Magnetic moments of W10RuNi4 (P42/mnm)

The starting structure is that of Mo2Ru (P42/mnm), with the Ru on one of its sites replaced by Ni, and Mo replaced by W.

VASP relaxed the atoms and the lattice in PBE, with PBE PAW potentials (Ni_pv, Ru_pv, W_sv), a 520 eV cutoff, Gaussian smearing of 0.1 eV and 3×3×6 k-points along the computed cell's own vectors. The spins are collinear and spin–orbit coupling is left out, so no moment has an orbital part. An atom's moment is the part within a sphere round it, so the atoms' moments needn't add up to the cell's.

Computing times, on virtual CPUs of a shared Intel Xeon server
Method | k-points | Work | Runs | Total CPU time
PBE (VASP) | 3×3×6 | 1 cell of 30 atoms, relaxed | 4 | 8.6 h
A total includes any relaxation, mostly from another method's geometry, and further runs for band edges, spin states, other properties or references, whose cells and meshes can differ.

The PBE formation energy is against the pure elements, each relaxed by the same method, and has no fitted corrections. In a test on known compounds, such values lay typically 0.05 eV per atom from measured enthalpies, and over 0.18 in one case of ten.

The crystal is tetragonal, P42/mnm (No. 136), with a = 9.380 Å, c = 4.954 Å. These and the sites are of the conventional cell, and the computed one has 30 atoms.

Element | Site | Position | Spin moment in PBE (μB)
Ni | 8i | 0.0699, 0.7422, 0 | 0.00
Ru | 2a | 0, 0, 0 | 0.00
W | 4f | 0.3970, 0.3970, 0 | 0.00
W | 8i | 0.1283, 0.4617, 0 | 0.00
W | 8j | 0.1833, 0.1833, 0.2484 | 0.00

Property | Method and value
Net spin moment of the 30-atom cell | PBE gives 0.00 μB
Formation energy | PBE gives 0.053 eV/atom
Volume | PBE gives 14.53 Å³ per atom

In PBE the state given has no atom with a moment of 0.1 μB or more, and no gap or one of under 0.1 eV. Its spins started with sizes of 1.5 μB on Ni. The crystal was first relaxed from a start with parallel spins, and two other patterns of signs were then tried at that geometry. Both ended with much the same moments as the first. An order that wasn't tried may lie lower. The relaxation kept the symmetry of the atoms and their starting spins. Any distortions of under 0.02 Å were then averaged out.

As the formation energy is positive, the crystal is unstable against its elements in this method.